Relaxed structures: K3NaN4Cl2

In K3NaN4Cl2, every Cl atom was replaced by F, Br or I. Each began in the structure of K3NaN4Cl2, and the atoms and the lattice relaxed within its symmetry.

K3NaN4Cl2 (Cm), relaxed in HSEsol (our DFT code):
{"group": "Cm", "cell": {"a": 14.516, "b": 4.058, "c": 7.255, "beta": 95.55}, "sites": [["Cl", "2a", 0.4882, 0.5, 0.0134], ["Cl", "2a", 0.4954, 0, 0.4819], ["K", "2a", 0.1213, 0.5, 0.8545], ["K", "2a", 0.1321, 0, 0.3585], ["K", "2a", 0.3704, 0.5, 0.6433], ["N", "2a", 0.2303, 0, 0.7004], ["N", "2a", 0.2326, 0.5, 0.1644], ["N", "2a", 0.2727, 0, 0.8441], ["N", "2a", 0.2784, 0.5, 0.3029], ["Na", "2a", 0.3786, 0, 0.1366]]}

K3NaN4Cl2 (Cm), relaxed in optB88-vdW (CP2K):
{"group": "Cm", "cell": {"a": 14.543, "b": 4.083, "c": 7.266, "beta": 95.0}, "sites": [["Cl", "2a", 0.4885, 0.5, 0.0133], ["Cl", "2a", 0.4954, 0, 0.4821], ["K", "2a", 0.1203, 0.5, 0.8527], ["K", "2a", 0.1328, 0, 0.3553], ["K", "2a", 0.3699, 0.5, 0.6456], ["N", "2a", 0.2291, 0, 0.6992], ["N", "2a", 0.2322, 0.5, 0.1618], ["N", "2a", 0.2724, 0, 0.8468], ["N", "2a", 0.2802, 0.5, 0.3029], ["Na", "2a", 0.3794, 0, 0.1402]]}

K3NaN4F2 (Cm), relaxed in PBEsol (our DFT code):
{"group": "Cm", "cell": {"a": 13.801, "b": 3.63, "c": 6.668, "beta": 94.45}, "sites": [["F", "2a", 0.4875, 0.5, 0.0167], ["F", "2a", 0.4964, 0, 0.483], ["K", "2a", 0.1001, 0.5, 0.853], ["K", "2a", 0.1125, 0, 0.3552], ["K", "2a", 0.3893, 0.5, 0.6437], ["N", "2a", 0.2274, 0, 0.6951], ["N", "2a", 0.2278, 0.5, 0.1579], ["N", "2a", 0.2744, 0, 0.85], ["N", "2a", 0.2852, 0.5, 0.2965], ["Na", "2a", 0.3995, 0, 0.149]]}

K3NaN4F2 (Cm), relaxed in HSEsol (our DFT code):
{"group": "Cm", "cell": {"a": 13.87, "b": 3.578, "c": 6.633, "beta": 94.88}, "sites": [["F", "2a", 0.4872, 0.5, 0.0177], ["F", "2a", 0.496, 0, 0.481], ["K", "2a", 0.0995, 0.5, 0.8534], ["K", "2a", 0.1127, 0, 0.3571], ["K", "2a", 0.3896, 0.5, 0.6427], ["N", "2a", 0.2274, 0.5, 0.1584], ["N", "2a", 0.2277, 0, 0.6961], ["N", "2a", 0.2734, 0, 0.8512], ["N", "2a", 0.2848, 0.5, 0.2942], ["Na", "2a", 0.4018, 0, 0.1482]]}

K3NaN4F2 (Cm), relaxed in HSE06 (our DFT code):
{"group": "Cm", "cell": {"a": 14.055, "b": 3.664, "c": 6.763, "beta": 94.84}, "sites": [["F", "2a", 0.4868, 0.5, 0.0181], ["F", "2a", 0.4966, 0, 0.4828], ["K", "2a", 0.1, 0.5, 0.8559], ["K", "2a", 0.1122, 0, 0.3589], ["K", "2a", 0.3897, 0.5, 0.6402], ["N", "2a", 0.227, 0.5, 0.1609], ["N", "2a", 0.2281, 0, 0.6971], ["N", "2a", 0.273, 0, 0.8498], ["N", "2a", 0.2851, 0.5, 0.2918], ["Na", "2a", 0.4013, 0, 0.1445]]}

K3NaN4F2 (Cm), relaxed in optB88-vdW (CP2K):
{"group": "Cm", "cell": {"a": 13.749, "b": 3.649, "c": 6.694, "beta": 94.42}, "sites": [["F", "2a", 0.004, 0.5, 0.5198], ["F", "2a", 0.0128, 0, 0.9812], ["K", "2a", 0.111, 0, 0.3537], ["K", "2a", 0.3869, 0.5, 0.6479], ["K", "2a", 0.4011, 0, 0.1499], ["N", "2a", 0.2144, 0, 0.7033], ["N", "2a", 0.2255, 0.5, 0.1496], ["N", "2a", 0.2726, 0, 0.8437], ["N", "2a", 0.2729, 0.5, 0.3067], ["Na", "2a", 0.0988, 0.5, 0.8442]]}

K3NaN4Br2 (Cm), relaxed in PBEsol (our DFT code):
{"group": "Cm", "cell": {"a": 14.855, "b": 4.216, "c": 7.459, "beta": 96.12}, "sites": [["Br", "2a", 0.4907, 0.5, 0.0113], ["Br", "2a", 0.4939, 0, 0.4806], ["K", "2a", 0.1281, 0.5, 0.8555], ["K", "2a", 0.1366, 0, 0.362], ["K", "2a", 0.3651, 0.5, 0.6428], ["N", "2a", 0.2303, 0, 0.7003], ["N", "2a", 0.2335, 0.5, 0.1679], ["N", "2a", 0.2729, 0, 0.8428], ["N", "2a", 0.2755, 0.5, 0.3093], ["Na", "2a", 0.3735, 0, 0.1275]]}

K3NaN4Br2 (Cm), relaxed in HSEsol (our DFT code):
{"group": "Cm", "cell": {"a": 14.845, "b": 4.196, "c": 7.483, "beta": 96.34}, "sites": [["Br", "2a", 0.491, 0.5, 0.0113], ["Br", "2a", 0.4932, 0, 0.4808], ["K", "2a", 0.1293, 0.5, 0.8551], ["K", "2a", 0.1365, 0, 0.3633], ["K", "2a", 0.3642, 0.5, 0.6437], ["N", "2a", 0.2309, 0, 0.7005], ["N", "2a", 0.2336, 0.5, 0.1698], ["N", "2a", 0.2729, 0, 0.8407], ["N", "2a", 0.2749, 0.5, 0.3089], ["Na", "2a", 0.3735, 0, 0.1259]]}

K3NaN4Br2 (Cm), relaxed in HSE06 (our DFT code):
{"group": "Cm", "cell": {"a": 15.049, "b": 4.314, "c": 7.676, "beta": 97.19}, "sites": [["Br", "2a", 0.4898, 0, 0.4773], ["Br", "2a", 0.4938, 0.5, 0.0083], ["K", "2a", 0.1322, 0.5, 0.8549], ["K", "2a", 0.1338, 0, 0.3693], ["K", "2a", 0.363, 0.5, 0.6442], ["N", "2a", 0.231, 0, 0.7021], ["N", "2a", 0.2329, 0.5, 0.1758], ["N", "2a", 0.2708, 0.5, 0.3148], ["N", "2a", 0.2746, 0, 0.8389], ["Na", "2a", 0.3784, 0, 0.1145]]}

K3NaN4Br2 (Cm), relaxed in optB88-vdW (CP2K):
{"group": "Cm", "cell": {"a": 14.853, "b": 4.216, "c": 7.478, "beta": 95.37}, "sites": [["Br", "2a", 0.4896, 0.5, 0.012], ["Br", "2a", 0.4952, 0, 0.4829], ["K", "2a", 0.1281, 0.5, 0.8543], ["K", "2a", 0.1387, 0, 0.3572], ["K", "2a", 0.364, 0.5, 0.6444], ["N", "2a", 0.2302, 0, 0.6984], ["N", "2a", 0.2342, 0.5, 0.1651], ["N", "2a", 0.2721, 0, 0.8428], ["N", "2a", 0.2775, 0.5, 0.3072], ["Na", "2a", 0.3703, 0, 0.1358]]}

K3NaN4I2 (Cm), relaxed in PBEsol (our DFT code):
{"group": "Cm", "cell": {"a": 15.357, "b": 4.417, "c": 7.845, "beta": 97.83}, "sites": [["I", "2a", 0.4885, 0, 0.4789], ["I", "2a", 0.4969, 0.5, 0.0055], ["K", "2a", 0.1412, 0.5, 0.8576], ["K", "2a", 0.1413, 0, 0.3723], ["K", "2a", 0.3547, 0.5, 0.6435], ["N", "2a", 0.2306, 0, 0.7001], ["N", "2a", 0.2359, 0.5, 0.1773], ["N", "2a", 0.2679, 0.5, 0.3202], ["N", "2a", 0.2737, 0, 0.8366], ["Na", "2a", 0.3694, 0, 0.1081]]}

K3NaN4I2 (Cm), relaxed in HSEsol (our DFT code):
{"group": "Cm", "cell": {"a": 15.346, "b": 4.482, "c": 7.945, "beta": 99.31}, "sites": [["I", "2a", 0.0074, 0, 0.9979], ["I", "2a", 0.4778, 0, 0.4726], ["K", "2a", 0.1337, 0, 0.3867], ["K", "2a", 0.1496, 0.5, 0.8516], ["K", "2a", 0.349, 0.5, 0.6529], ["N", "2a", 0.231, 0, 0.7003], ["N", "2a", 0.2335, 0.5, 0.1875], ["N", "2a", 0.2597, 0.5, 0.3287], ["N", "2a", 0.2769, 0, 0.8337], ["Na", "2a", 0.3813, 0, 0.0881]]}

K3NaN4I2 (Cm), relaxed in HSE06 (our DFT code):
{"group": "Cm", "cell": {"a": 15.557, "b": 4.699, "c": 8.121, "beta": 100.67}, "sites": [["I", "2a", 0.0179, 0, 0.9926], ["I", "2a", 0.4667, 0, 0.4623], ["K", "2a", 0.1229, 0, 0.4044], ["K", "2a", 0.1579, 0.5, 0.8474], ["K", "2a", 0.3445, 0.5, 0.6607], ["N", "2a", 0.2306, 0.5, 0.194], ["N", "2a", 0.2323, 0, 0.7019], ["N", "2a", 0.2527, 0.5, 0.3332], ["N", "2a", 0.281, 0, 0.8336], ["Na", "2a", 0.3936, 0, 0.07]]}

K3NaN4I2 (Cm), relaxed in optB88-vdW (CP2K):
{"group": "Cm", "cell": {"a": 15.175, "b": 4.44, "c": 7.885, "beta": 97.01}, "sites": [["I", "2a", 0.4903, 0, 0.4818], ["I", "2a", 0.4948, 0.5, 0.0069], ["K", "2a", 0.1413, 0.5, 0.8567], ["K", "2a", 0.1445, 0, 0.3664], ["K", "2a", 0.3538, 0.5, 0.6446], ["N", "2a", 0.2301, 0, 0.6983], ["N", "2a", 0.2383, 0.5, 0.1738], ["N", "2a", 0.2707, 0.5, 0.3183], ["N", "2a", 0.2728, 0, 0.8365], ["Na", "2a", 0.3634, 0, 0.1166]]}

K3NaN4Br2 (Cm), held on the lattice of K3NaN4Cl2, relaxed in r2SCAN (our DFT code):
{"group": "Cm", "cell": {"a": 14.566, "b": 4.1, "c": 7.31, "beta": 95.36}, "sites": [["Br", "2a", 0.4882, 0.5, 0.0149], ["Br", "2a", 0.4952, 0, 0.4807], ["K", "2a", 0.1257, 0.5, 0.8534], ["K", "2a", 0.1398, 0, 0.3555], ["K", "2a", 0.3646, 0.5, 0.6463], ["N", "2a", 0.2301, 0, 0.7008], ["N", "2a", 0.2359, 0.5, 0.1619], ["N", "2a", 0.2715, 0, 0.8458], ["N", "2a", 0.2799, 0.5, 0.3033], ["Na", "2a", 0.3691, 0, 0.1376]]}

K3NaN4Br2 (Cm), held on the lattice of K3NaN4Cl2, relaxed in PBEsol (our DFT code):
{"group": "Cm", "cell": {"a": 14.536, "b": 4.083, "c": 7.241, "beta": 95.41}, "sites": [["Br", "2a", 0.0049, 0.5, 0.5196], ["Br", "2a", 0.0108, 0, 0.9858], ["K", "2a", 0.1349, 0, 0.3542], ["K", "2a", 0.3611, 0.5, 0.6435], ["K", "2a", 0.3744, 0, 0.1471], ["N", "2a", 0.2208, 0, 0.695], ["N", "2a", 0.2284, 0.5, 0.1533], ["N", "2a", 0.2651, 0, 0.8384], ["N", "2a", 0.27, 0.5, 0.3003], ["Na", "2a", 0.1297, 0.5, 0.8628]]}

K3NaN4Br2 (Cm), held on the lattice of K3NaN4Cl2, relaxed in HSEsol (our DFT code):
{"group": "Cm", "cell": {"a": 14.517, "b": 4.058, "c": 7.255, "beta": 95.54}, "sites": [["Br", "2a", 0.4887, 0.5, 0.0146], ["Br", "2a", 0.4954, 0, 0.481], ["K", "2a", 0.1261, 0.5, 0.8537], ["K", "2a", 0.1393, 0, 0.357], ["K", "2a", 0.3648, 0.5, 0.6452], ["N", "2a", 0.2305, 0, 0.7002], ["N", "2a", 0.235, 0.5, 0.1627], ["N", "2a", 0.2717, 0, 0.8447], ["N", "2a", 0.2791, 0.5, 0.3034], ["Na", "2a", 0.3695, 0, 0.1373]]}

K3NaN4Br2 (Cm), held on the lattice of K3NaN4Cl2, relaxed in HSE06 (our DFT code):
{"group": "Cm", "cell": {"a": 14.721, "b": 4.155, "c": 7.399, "beta": 95.77}, "sites": [["Br", "2a", 0.4887, 0.5, 0.0138], ["Br", "2a", 0.495, 0, 0.4811], ["K", "2a", 0.1264, 0.5, 0.8548], ["K", "2a", 0.1386, 0, 0.359], ["K", "2a", 0.3649, 0.5, 0.6437], ["N", "2a", 0.2307, 0, 0.7016], ["N", "2a", 0.2347, 0.5, 0.1649], ["N", "2a", 0.272, 0, 0.8435], ["N", "2a", 0.2783, 0.5, 0.3034], ["Na", "2a", 0.3707, 0, 0.1342]]}

K3NaN4Br2 (Cm), held on the lattice of K3NaN4Cl2, relaxed in optB88-vdW (CP2K):
{"group": "Cm", "cell": {"a": 14.55, "b": 4.079, "c": 7.258, "beta": 94.93}, "sites": [["Br", "2a", 0.4889, 0.5, 0.0143], ["Br", "2a", 0.4956, 0, 0.4821], ["K", "2a", 0.126, 0.5, 0.8519], ["K", "2a", 0.1402, 0, 0.3539], ["K", "2a", 0.364, 0.5, 0.6475], ["N", "2a", 0.2297, 0, 0.6986], ["N", "2a", 0.2353, 0.5, 0.1597], ["N", "2a", 0.2715, 0, 0.8472], ["N", "2a", 0.2803, 0.5, 0.3044], ["Na", "2a", 0.3684, 0, 0.1404]]}
